As4S2Se2BrCl3 (Pm)

This crystal was modelled from Sb2SSeI2 (P21/m; itself made from SbSeI by substitution) by replacing I by Br, then replacing Sb by As, then replacing 75% of the Br by Cl in an ordered pattern.

Our DFT code relaxed the cell in PBE+D3(BJ), with our DFT code's soft PAW datasets, plane waves to 420 eV, Gaussian smearing of 0.02 eV. That geometry also served for the hybrid HSE06@PBE (GPAW).

Computing times, on virtual CPUs of a shared Intel Xeon (Granite Rapids) server
Method | k-points | One run
PBE+D3(BJ) (our DFT code) | 3×7×3 | 2.4 min on 1 CPU
HSE06@PBE (GPAW) | 2×4×2 | not given
One run is the wall time to compute the 12-atom cell from scratch, at fixed geometry with those k-points, plus any analysis of its bands, orbitals and charges, which differs between methods.

The HSE06@PBE k-mesh misses a band edge, which was reached by a step of 0.14 eV along the PBE+D3(BJ) bands. The formation energy's elemental references include the Br2 molecule and the S8 molecule.

Property | PBE+D3(BJ) | HSE06@PBE
Band gap (eV) | 1.23 | 1.91
Formation energy (eV/atom) | −0.437 | n/a
Volume per atom (Å³) | 23.26 | n/a
Harmonic-mean electron mass (m_e) | 0.394 | n/a

In PBE+D3(BJ) the gap is indirect; the conduction edge is mainly As p. The machine-learned potential MACE-MPA-0+D3(BJ) has no result, as it relaxes the crystal to another structure.

Monoclinic, Pm (No. 6), with a = 7.878 Å, b = 3.676 Å, c = 9.641 Å, β = 91.6°
S 1a (0.170, 0, 0.039), 1b (0.834, 1/2, 0.957)
Se 1b (0.313, 1/2, 0.538), 1a (0.682, 0, 0.470)
As 1a (0.397, 0, 0.362), 1a (0.898, 0, 0.125), 1b (0.598, 1/2, 0.647), 1b (0.106, 1/2, 0.872)
Cl 1a (0.979, 0, 0.698), 1b (0.022, 1/2, 0.300), 1a (0.467, 0, 0.816)
Br 1b (0.534, 1/2, 0.177)